Relaxed structures: Fe3Co3Si2

Biaxial strain was applied to Fe3Co3Si2 in the (0001) plane. Positive strain is tensile. Indices refer to the conventional cell of the ordered crystal (R3m). On the cubic axes of the simpler crystal in which Fe and Co aren't told apart, (0001) is of the type {111}. The atoms and the rest of the lattice relaxed, so that the only stress is the imposed one.

Fe3Co3Si2 (R3m), spin-polarized, relaxed in LDA (VASP):
{"group": "R3m", "cell": {"a": 3.88, "c": 19.019}, "sites": [["Co", "3a", 0, 0, 0.1254], ["Co", "3a", 0, 0, 0.3762], ["Co", "3a", 0, 0, 0.8738], ["Fe", "3a", 0, 0, 0.251], ["Fe", "3a", 0, 0, 0.6248], ["Fe", "3a", 0, 0, 0.7488], ["Si", "3a", 0, 0, 0.5005], ["Si", "3a", 0, 0, 0.9995]]}

Fe3Co3Si2 (R3m), -1% biaxial strain in the (0001) plane, spin-polarized, relaxed in LDA (VASP):
{"group": "R3m", "cell": {"a": 3.841, "c": 19.151}, "sites": [["Co", "3a", 0, 0, 0.1265], ["Co", "3a", 0, 0, 0.6239], ["Co", "3a", 0, 0, 0.8743], ["Fe", "3a", 0, 0, 0.2513], ["Fe", "3a", 0, 0, 0.3752], ["Fe", "3a", 0, 0, 0.7489], ["Si", "3a", 0, 0, 0.0005], ["Si", "3a", 0, 0, 0.4995]]}

Fe3Co3Si2 (R3m), -0.5% biaxial strain in the (0001) plane, spin-polarized, relaxed in LDA (VASP):
{"group": "R3m", "cell": {"a": 3.86, "c": 19.083}, "sites": [["Co", "3a", 0, 0, 0.1263], ["Co", "3a", 0, 0, 0.6238], ["Co", "3a", 0, 0, 0.8745], ["Fe", "3a", 0, 0, 0.2513], ["Fe", "3a", 0, 0, 0.3752], ["Fe", "3a", 0, 0, 0.7489], ["Si", "3a", 0, 0, 0.0005], ["Si", "3a", 0, 0, 0.4995]]}

Fe3Co3Si2 (R3m), +0.5% biaxial strain in the (0001) plane, spin-polarized, relaxed in LDA (VASP):
{"group": "R3m", "cell": {"a": 3.899, "c": 18.958}, "sites": [["Co", "3a", 0, 0, 0.1261], ["Co", "3a", 0, 0, 0.6238], ["Co", "3a", 0, 0, 0.8748], ["Fe", "3a", 0, 0, 0.2512], ["Fe", "3a", 0, 0, 0.3752], ["Fe", "3a", 0, 0, 0.7491], ["Si", "3a", 0, 0, 0.0005], ["Si", "3a", 0, 0, 0.4995]]}

Fe3Co3Si2 (R3m), +1% biaxial strain in the (0001) plane, spin-polarized, relaxed in LDA (VASP):
{"group": "R3m", "cell": {"a": 3.918, "c": 18.9}, "sites": [["Co", "3a", 0, 0, 0.1251], ["Co", "3a", 0, 0, 0.3763], ["Co", "3a", 0, 0, 0.8741], ["Fe", "3a", 0, 0, 0.2509], ["Fe", "3a", 0, 0, 0.6248], ["Fe", "3a", 0, 0, 0.7489], ["Si", "3a", 0, 0, 0.5005], ["Si", "3a", 0, 0, 0.9995]]}

Fe3Co3Si2 (R3m), +1% biaxial strain in the (0001) plane, other dimensions held, spin-polarized, relaxed in LDA (VASP):
{"group": "R3m", "cell": {"a": 3.918, "c": 19.02}, "sites": [["Co", "3a", 0, 0, 0.1252], ["Co", "3a", 0, 0, 0.3763], ["Co", "3a", 0, 0, 0.874], ["Fe", "3a", 0, 0, 0.2509], ["Fe", "3a", 0, 0, 0.6248], ["Fe", "3a", 0, 0, 0.7488], ["Si", "3a", 0, 0, 0.5005], ["Si", "3a", 0, 0, 0.9994]]}
